Relaxed structures: Ag3Cu3Sn2

In Ag3Cu3Sn2, every Cu atom was replaced by Pd or Au. Each began in the structure of Ag3Cu3Sn2, and the atoms and the lattice relaxed within its symmetry.

Ag3Pd3Sn2 (R3m), relaxed in PBEsol (VASP):
{"group": "R3m", "cell": {"a": 4.552, "c": 22.381}, "sites": [["Ag", "3a", 0, 0, 0.2504], ["Ag", "3a", 0, 0, 0.7496], ["Ag", "3a", 0, 0, 0.8772], ["Pd", "3a", 0, 0, 0.1269], ["Pd", "3a", 0, 0, 0.3729], ["Pd", "3a", 0, 0, 0.6231], ["Sn", "3a", 0, 0, 0.0044], ["Sn", "3a", 0, 0, 0.4954]]}

Ag3Au3Sn2 (R3m), unstable to distortion according to a learned potential, relaxed in r2SCAN (VASP):
{"group": "R3m", "cell": {"a": 4.766, "c": 23.497}, "sites": [["Ag", "3a", 0, 0, 0.1233], ["Ag", "3a", 0, 0, 0.2513], ["Ag", "3a", 0, 0, 0.7479], ["Au", "3a", 0, 0, 0.3814], ["Au", "3a", 0, 0, 0.6263], ["Au", "3a", 0, 0, 0.8691], ["Sn", "3a", 0, 0, 0.504], ["Sn", "3a", 0, 0, 0.9967]]}

Ag3Au3Sn2 (R3m), unstable to distortion according to a learned potential, relaxed in PBEsol (VASP):
{"group": "R3m", "cell": {"a": 4.715, "c": 23.141}, "sites": [["Ag", "3a", 0, 0, 0.2513], ["Ag", "3a", 0, 0, 0.7491], ["Ag", "3a", 0, 0, 0.876], ["Au", "3a", 0, 0, 0.1289], ["Au", "3a", 0, 0, 0.3741], ["Au", "3a", 0, 0, 0.6208], ["Sn", "3a", 0, 0, 0.0023], ["Sn", "3a", 0, 0, 0.4975]]}

Ag3Au3Sn2 (R3m), held on the lattice of Ag3Cu3Sn2, relaxed in r2SCAN (VASP):
{"group": "R3m", "cell": {"a": 4.536, "c": 22.278}, "sites": [["Ag", "3a", 0, 0, 0.2504], ["Ag", "3a", 0, 0, 0.7498], ["Ag", "3a", 0, 0, 0.8757], ["Au", "3a", 0, 0, 0.1276], ["Au", "3a", 0, 0, 0.3744], ["Au", "3a", 0, 0, 0.6222], ["Sn", "3a", 0, 0, 0.0013], ["Sn", "3a", 0, 0, 0.4986]]}

Ag3Au3Sn2 (R3m), held on the lattice of Ag3Cu3Sn2, relaxed in PBEsol (VASP):
{"group": "R3m", "cell": {"a": 4.499, "c": 22.069}, "sites": [["Ag", "3a", 0, 0, 0.1245], ["Ag", "3a", 0, 0, 0.2501], ["Ag", "3a", 0, 0, 0.7497], ["Au", "3a", 0, 0, 0.3772], ["Au", "3a", 0, 0, 0.6254], ["Au", "3a", 0, 0, 0.873], ["Sn", "3a", 0, 0, 0.5009], ["Sn", "3a", 0, 0, 0.9991]]}
